Relaxed structures: CdHg3Te4

In CdHg3Te4, one Hg atom in 12 (site 1 of 4) was replaced by Li, Al or Ga. All runs used one cell of 32 atoms, in which the atoms and the lattice relaxed.

CdHg3Te4 (Pmm2), relaxed in r2SCAN:
{"group": "Pmm2", "cell": {"a": 4.658, "b": 18.689, "c": 6.53}, "sites": [["Cd", "2h", 0.5, 0.3751, 0.4986], ["Hg", "1a", 0, 0, 0.0022], ["Hg", "1b", 0, 0.5, 0.9985], ["Hg", "2g", 0, 0.2505, 0.0002], ["Hg", "2h", 0.5, 0.1252, 0.5018], ["Te", "1c", 0.5, 0, 0.2517], ["Te", "1d", 0.5, 0.5, 0.2494], ["Te", "2g", 0, 0.125, 0.7512], ["Te", "2g", 0, 0.375, 0.7471], ["Te", "2h", 0.5, 0.25, 0.2502]]}

CdHg3Te4 (Pmm2), relaxed in r2SCAN+D3(BJ):
{"group": "Pmm2", "cell": {"a": 4.637, "b": 18.591, "c": 6.472}, "sites": [["Cd", "2h", 0.5, 0.3751, 0.4983], ["Hg", "1a", 0, 0, 0.003], ["Hg", "1b", 0, 0.5, 0.9981], ["Hg", "2g", 0, 0.2505, 0.0003], ["Hg", "2h", 0.5, 0.1252, 0.5024], ["Te", "1c", 0.5, 0, 0.2518], ["Te", "1d", 0.5, 0.5, 0.249], ["Te", "2g", 0, 0.1249, 0.7513], ["Te", "2g", 0, 0.375, 0.7467], ["Te", "2h", 0.5, 0.2499, 0.2501]]}

Li substituting for Hg (site 1 of 4) in CdHg3Te4 (Pmm2), 1 in 12, relaxed in r2SCAN:
32
Lattice="-4.6343 -0.0061 -6.4902 4.6343 -0.0061 -6.4902 0 -18.6115 -0.0174" pbc="T T T"
Hg -2.309 -16.346 -9.758
Hg 2.309 -16.346 -9.758
Te 0 -16.304 -8.104
Te 0 -11.605 -8.121
Te 0 -6.929 -8.14
Te 0 -2.366 -8.119
Hg 0 -13.939 -6.516
Hg 0 -9.216 -6.5
Hg 0 -0.073 -6.485
Hg 0 -4.652 -6.335
Te -2.317 -13.975 -4.869
Te 2.317 -13.975 -4.869
Te -2.33 -9.302 -4.878
Te 2.33 -9.302 -4.878
Te -2.413 -4.672 -4.924
Te 2.413 -4.672 -4.924
Te -2.328 -0.045 -4.856
Te 2.328 -0.045 -4.856
Cd -2.32 -11.628 -3.265
Cd 2.32 -11.628 -3.265
Cd -2.272 -6.954 -3.254
Cd 2.272 -6.954 -3.254
Hg -2.255 -2.445 -3.233
Hg 2.255 -2.445 -3.233
Te 0 -16.265 -1.634
Te 0 -11.6 -1.641
Te 0 -6.877 -1.611
Te 0 -2.364 -1.571
Hg 0 -9.194 -0.072
Hg 0 -13.918 -0.019
Li 0 -4.638 -0.042
Hg 0 -0.021 -0.045

Li substituting for Hg (site 1 of 4) in CdHg3Te4 (Pmm2), 1 in 12, relaxed in PBEsol:
32
Lattice="-4.5813 -0.0047 -6.432 4.5813 -0.0047 -6.432 0 -18.4336 -0.0133" pbc="T T T"
Hg -2.285 -16.181 -9.665
Hg 2.285 -16.181 -9.665
Te 0 -6.865 -8.07
Te 0 -16.148 -8.025
Te 0 -11.496 -8.046
Te 0 -2.346 -8.044
Hg 0 -13.809 -6.451
Hg 0 -9.138 -6.451
Hg 0 -0.068 -6.427
Hg 0 -4.615 -6.296
Te -2.391 -4.626 -4.884
Te 2.391 -4.626 -4.884
Te -2.291 -13.837 -4.819
Te 2.291 -13.837 -4.819
Te -2.3 -9.207 -4.831
Te 2.3 -9.207 -4.831
Te -2.3 -0.044 -4.807
Te 2.3 -0.044 -4.807
Cd -2.292 -11.51 -3.235
Cd 2.292 -11.51 -3.235
Cd -2.242 -6.879 -3.228
Cd 2.242 -6.879 -3.228
Hg -2.235 -2.413 -3.204
Hg 2.235 -2.413 -3.204
Te 0 -16.117 -1.609
Te 0 -11.488 -1.622
Te 0 -6.813 -1.587
Te 0 -2.349 -1.553
Hg 0 -9.117 -0.062
Hg 0 -13.791 -0.018
Li 0 -4.595 -0.046
Hg 0 -0.029 -0.036

Al substituting for Hg (site 1 of 4) in CdHg3Te4 (Pmm2), 1 in 12, relaxed in r2SCAN:
32
Lattice="-4.6309 0.0026 -6.5085 4.6309 0.0026 -6.5085 0 -18.816 0.0075" pbc="T T T"
Cd -2.275 -6.993 -9.797
Cd 2.275 -6.993 -9.797
Hg -2.263 -2.361 -9.779
Hg 2.263 -2.361 -9.779
Te 0 -16.455 -8.122
Te 0 -11.797 -8.132
Te 0 -7.138 -8.126
Te 0 -2.295 -8.083
Hg 0 -4.727 -6.702
Hg 0 -14.142 -6.46
Hg 0 -9.533 -6.463
Hg 0 -18.708 -6.421
Te -2.444 -4.703 -5.017
Te 2.444 -4.703 -5.017
Te -2.333 -14.094 -4.843
Te 2.333 -14.094 -4.843
Te -2.317 -9.367 -4.831
Te 2.317 -9.367 -4.831
Te -2.329 -0.014 -4.82
Te 2.329 -0.014 -4.82
Hg -2.278 -16.429 -3.228
Hg 2.278 -16.429 -3.228
Cd -2.306 -11.744 -3.25
Cd 2.306 -11.744 -3.25
Te 0 -11.706 -1.607
Te 0 -6.882 -1.609
Te 0 -2.564 -1.581
Te 0 -16.521 -1.55
Hg 0 -14.105 -0.043
Hg 0 -9.365 -0.006
Al 0 -4.727 -0.046
Hg 0 -0.1 -0.011

Al substituting for Hg (site 1 of 4) in CdHg3Te4 (Pmm2), 1 in 12, relaxed in PBEsol:
32
Lattice="-4.5811 0.0018 -6.4406 4.5811 0.0018 -6.4406 0 -18.6452 0.0052" pbc="T T T"
Cd -2.257 -6.943 -9.697
Cd 2.257 -6.943 -9.697
Hg -2.251 -2.343 -9.68
Hg 2.251 -2.343 -9.68
Te 0 -11.683 -8.051
Te 0 -16.304 -8.038
Te 0 -7.06 -8.045
Te 0 -2.285 -8.008
Hg 0 -4.682 -6.594
Hg 0 -18.564 -6.383
Hg 0 -14 -6.404
Hg 0 -9.419 -6.414
Te -2.401 -4.66 -4.947
Te 2.401 -4.66 -4.947
Te -2.306 -13.971 -4.794
Te 2.306 -13.971 -4.794
Te -2.29 -9.29 -4.784
Te 2.29 -9.29 -4.784
Te -2.298 -0.011 -4.775
Te 2.298 -0.011 -4.775
Hg -2.257 -16.287 -3.199
Hg 2.257 -16.287 -3.199
Cd -2.278 -11.643 -3.219
Cd 2.278 -11.643 -3.219
Te 0 -11.606 -1.586
Te 0 -6.847 -1.592
Te 0 -2.506 -1.565
Te 0 -16.365 -1.537
Al 0 -4.681 -0.053
Hg 0 -13.975 -0.036
Hg 0 -9.282 -0.002
Hg 0 -0.081 0

Ga substituting for Hg (site 1 of 4) in CdHg3Te4 (Pmm2), 1 in 12, relaxed in r2SCAN:
32
Lattice="-4.6253 0.001 -6.5122 4.6253 0.001 -6.5122 0 -18.8124 0.003" pbc="T T T"
Cd -2.284 -7.006 -9.799
Cd 2.284 -7.006 -9.799
Hg -2.278 -2.358 -9.78
Hg 2.278 -2.358 -9.78
Te 0 -16.456 -8.125
Te 0 -11.787 -8.138
Te 0 -7.118 -8.134
Te 0 -2.312 -8.094
Hg 0 -4.726 -6.659
Hg 0 -14.134 -6.477
Hg 0 -9.505 -6.484
Hg 0 -18.734 -6.449
Te -2.424 -4.699 -4.987
Te 2.424 -4.699 -4.987
Te -2.33 -14.094 -4.856
Te 2.33 -14.094 -4.856
Te -2.314 -9.371 -4.843
Te 2.314 -9.371 -4.843
Te -2.322 -0.012 -4.83
Te 2.322 -0.012 -4.83
Cd -2.309 -11.744 -3.261
Cd 2.309 -11.744 -3.261
Hg -2.289 -16.43 -3.243
Hg 2.289 -16.43 -3.243
Te 0 -16.507 -1.577
Te 0 -11.723 -1.621
Te 0 -6.918 -1.6
Te 0 -2.522 -1.571
Hg 0 -14.11 -0.049
Hg 0 -9.383 -0.017
Ga 0 -4.724 -0.045
Hg 0 -0.074 -0.012

Ga substituting for Hg (site 1 of 4) in CdHg3Te4 (Pmm2), 1 in 12, relaxed in PBEsol:
32
Lattice="-4.5797 0.0006 -6.4442 4.5797 0.0006 -6.4442 0 -18.635 0.0018" pbc="T T T"
Hg -2.263 -2.34 -9.68
Hg 2.263 -2.34 -9.68
Te 0 -11.67 -8.058
Te 0 -7.04 -8.053
Te 0 -16.299 -8.04
Te 0 -2.3 -8.017
Hg 0 -4.681 -6.558
Hg 0 -18.577 -6.404
Hg 0 -13.988 -6.417
Hg 0 -9.392 -6.431
Te -2.386 -4.656 -4.92
Te 2.386 -4.656 -4.92
Te -2.305 -13.966 -4.806
Te 2.305 -13.966 -4.806
Te -2.289 -9.291 -4.797
Te 2.289 -9.291 -4.797
Te -2.294 -0.01 -4.784
Te 2.294 -0.01 -4.784
Cd -2.313 -6.951 -3.254
Cd 2.313 -6.951 -3.254
Hg -2.269 -16.282 -3.209
Hg 2.269 -16.282 -3.209
Cd -2.283 -11.638 -3.228
Cd 2.283 -11.638 -3.228
Te 0 -16.345 -1.561
Te 0 -11.614 -1.601
Te 0 -6.875 -1.587
Te 0 -2.467 -1.56
Ga 0 -4.675 -0.051
Hg 0 -13.971 -0.039
Hg 0 -9.292 -0.011
Hg 0 -0.058 0

Ga substituting for Hg (site 1 of 4) in CdHg3Te4 (Pmm2), 1 in 12, relaxed in r2SCAN+D3(BJ):
32
Lattice="-4.5947 0.0012 -6.4658 4.5947 0.0012 -6.4658 0 -18.7163 0.0036" pbc="T T T"
Cd -2.268 -6.967 -9.727
Cd 2.268 -6.967 -9.727
Hg -2.261 -2.343 -9.709
Hg 2.261 -2.343 -9.709
Te 0 -16.375 -8.066
Te 0 -11.732 -8.078
Te 0 -7.086 -8.067
Te 0 -2.303 -8.027
Hg 0 -4.707 -6.599
Hg 0 -18.64 -6.401
Hg 0 -14.067 -6.43
Hg 0 -9.463 -6.435
Te -2.408 -4.672 -4.945
Te 2.408 -4.672 -4.945
Te -2.318 -14.019 -4.823
Te 2.318 -14.019 -4.823
Te -2.302 -9.32 -4.806
Te 2.302 -9.32 -4.806
Te -2.311 -0.01 -4.795
Te 2.311 -0.01 -4.795
Hg -2.275 -16.342 -3.225
Hg 2.275 -16.342 -3.225
Cd -2.295 -11.682 -3.241
Cd 2.295 -11.682 -3.241
Te 0 -16.426 -1.567
Te 0 -11.661 -1.612
Te 0 -6.883 -1.588
Te 0 -2.511 -1.563
Hg 0 -14.038 -0.061
Hg 0 -9.331 -0.025
Ga 0 -4.7 -0.043
Hg 0 -0.081 -0.022
